Relaxed structures: PaCl5

One point defect at a time was put into PaCl5: Cl vacancy (site 1 of 3); Pa vacancy. The perfect cell has 36 atoms. Its lattice was held, and the atoms relaxed.

PaCl5 (C2/c), relaxed in rVV10:
{"group": "C2/c", "cell": {"a": 7.782, "b": 11.269, "c": 8.488, "beta": 107.15}, "sites": [["Cl", "4e", 0, 0.2987, 0.75], ["Cl", "8f", 0.0165, 0.1329, 0.4388], ["Cl", "8f", 0.1637, 0.4291, 0.1534], ["Pa", "4e", 0, 0.0746, 0.75]]}

A neutral Cl vacancy (site 1 of 3) in PaCl5 (C2/c), 36-atom cell, spin-polarized, relaxed in rVV10:
35
Lattice="-1.4913 -5.6343 -8.0924 -1.4913 5.6343 -8.0924 11.6726 5.6343 -0.1481" pbc="T T T"
Cl 4.381 3.37 -14.158
Pa 7.976 6.508 -14.241
Cl -1.236 0.632 -13.674
Cl 7.728 4.169 -12.707
Cl 3.368 1.469 -11.723
Cl 7.103 7.167 -11.749
Cl -0.74 2.478 -10.881
Cl 0.628 -0.662 -10.786
Cl 4.408 4.845 -10.785
Pa 3.058 -0.86 -10.178
Cl 6.81 2.27 -10.216
Pa 6.842 4.803 -10.183
Cl 9.249 4.891 -9.479
Cl 5.389 -0.928 -9.271
Cl 1.246 4.835 -9.132
Cl -1.514 -4.135 -8.68
Cl 3.07 1.656 -8.677
Cl 6.593 7.151 -8.667
Cl 9.545 9.634 -7.697
Cl 6.083 4.135 -7.624
Cl 2.16 -1.414 -7.489
Cl -0.375 1.105 -7.299
Cl 7.078 0.928 -6.899
Cl 3.43 6.475 -6.898
Pa 1.969 1.031 -6.372
Cl 9.737 3.393 -6.171
Pa 5.816 6.477 -6.121
Cl 2.041 3.477 -5.856
Cl 8.242 6.427 -5.477
Cl 4.163 0.633 -5.225
Cl 5.536 4.1 -4.534
Cl 0.828 0.742 -3.912
Cl 9.675 4.74 -2.85
Cl 4.322 2.261 -2.019
Pa 0.335 -0.888 -1.79
